Relaxed structures: EuNiGe3

In EuNiGe3, every Ni atom was replaced by Fe, Co or Pd. Each began in the structure of EuNiGe3, and the atoms and the lattice relaxed within its symmetry.

EuNiGe3 (I4mm), spin-polarized, relaxed in PBEsol+U (VASP):
{"group": "I4mm", "cell": {"a": 4.309, "c": 9.852}, "sites": [["Eu", "2a", 0, 0, 0.0003], ["Ge", "2a", 0, 0, 0.4203], ["Ge", "4b", 0, 0.5, 0.2536], ["Ni", "2a", 0, 0, 0.655]]}

EuNiGe3 (I4mm), spin-polarized, relaxed in N12 (VASP):
{"group": "I4mm", "cell": {"a": 4.265, "c": 9.715}, "sites": [["Eu", "2a", 0, 0, 0.0013], ["Ge", "2a", 0, 0, 0.4187], ["Ge", "4b", 0, 0.5, 0.2539], ["Ni", "2a", 0, 0, 0.6549]]}

EuNiGe3 (I4mm), spin-polarized, relaxed in SCAN+rVV10 (VASP):
{"group": "I4mm", "cell": {"a": 4.273, "c": 9.713}, "sites": [["Eu", "2a", 0, 0, 0.9994], ["Ge", "2a", 0, 0, 0.4205], ["Ge", "4b", 0, 0.5, 0.2536], ["Ni", "2a", 0, 0, 0.6556]]}

EuNiGe3 (I4mm), spin-polarized, relaxed in HSE06 (our DFT code):
{"group": "I4mm", "cell": {"a": 4.315, "c": 9.937}, "sites": [["Eu", "2a", 0, 0, 0.0001], ["Ge", "2a", 0, 0, 0.4198], ["Ge", "4b", 0, 0.5, 0.2537], ["Ni", "2a", 0, 0, 0.6554]]}

EuFeGe3 (I4mm), spin-polarized, relaxed in PBEsol+U (VASP):
{"group": "I4mm", "cell": {"a": 4.301, "c": 9.872}, "sites": [["Eu", "2a", 0, 0, 0.9966], ["Fe", "2a", 0, 0, 0.6586], ["Ge", "2a", 0, 0, 0.432], ["Ge", "4b", 0, 0.5, 0.2477]]}

EuFeGe3 (I4mm), spin-polarized, relaxed in N12 (VASP):
{"group": "I4mm", "cell": {"a": 4.244, "c": 9.748}, "sites": [["Eu", "2a", 0, 0, 0.9979], ["Fe", "2a", 0, 0, 0.6582], ["Ge", "2a", 0, 0, 0.4292], ["Ge", "4b", 0, 0.5, 0.2487]]}

EuFeGe3 (I4mm), spin-polarized, relaxed in r2SCAN (our DFT code):
{"group": "I4mm", "cell": {"a": 4.366, "c": 9.878}, "sites": [["Eu", "2a", 0, 0, 0.9941], ["Fe", "2a", 0, 0, 0.66], ["Ge", "2a", 0, 0, 0.4283], ["Ge", "4b", 0, 0.5, 0.2501]]}

EuFeGe3 (I4mm), spin-polarized, relaxed in HSE06 (our DFT code) (doubtful):
{"group": "I4mm", "cell": {"a": 4.488, "c": 9.869}, "sites": [["Eu", "2a", 0, 0, 0.0024], ["Fe", "2a", 0, 0, 0.6604], ["Ge", "2a", 0, 0, 0.4097], ["Ge", "4b", 0, 0.5, 0.2551]]}

EuCoGe3 (I4mm), spin-polarized, relaxed in N12 (VASP):
{"group": "I4mm", "cell": {"a": 4.227, "c": 9.726}, "sites": [["Co", "2a", 0, 0, 0.6569], ["Eu", "2a", 0, 0, 0.9987], ["Ge", "2a", 0, 0, 0.4257], ["Ge", "4b", 0, 0.5, 0.2507]]}

EuPdGe3 (I4mm), spin-polarized, relaxed in N12 (VASP):
{"group": "I4mm", "cell": {"a": 4.402, "c": 10.015}, "sites": [["Eu", "2a", 0, 0, 0.0032], ["Ge", "2a", 0, 0, 0.407], ["Ge", "4b", 0, 0.5, 0.2616], ["Pd", "2a", 0, 0, 0.6493]]}

EuPdGe3 (I4mm), held on the lattice of EuNiGe3, spin-polarized, relaxed in PBEsol (our DFT code):
{"group": "I4mm", "cell": {"a": 4.286, "c": 9.723}, "sites": [["Eu", "2a", 0, 0, 0.0026], ["Ge", "2a", 0, 0, 0.4072], ["Ge", "4b", 0, 0.5, 0.2622], ["Pd", "2a", 0, 0, 0.6487]]}

EuPdGe3 (I4mm), held on the lattice of EuNiGe3, spin-polarized, relaxed in N12 (VASP):
{"group": "I4mm", "cell": {"a": 4.265, "c": 9.715}, "sites": [["Eu", "2a", 0, 0, 0.0043], ["Ge", "2a", 0, 0, 0.406], ["Ge", "4b", 0, 0.5, 0.2625], ["Pd", "2a", 0, 0, 0.6473]]}

EuPdGe3 (I4mm), held on the lattice of EuNiGe3, spin-polarized, relaxed in r2SCAN (our DFT code):
{"group": "I4mm", "cell": {"a": 4.327, "c": 9.811}, "sites": [["Eu", "2a", 0, 0, 0.0036], ["Ge", "2a", 0, 0, 0.4064], ["Ge", "4b", 0, 0.5, 0.2619], ["Pd", "2a", 0, 0, 0.6488]]}
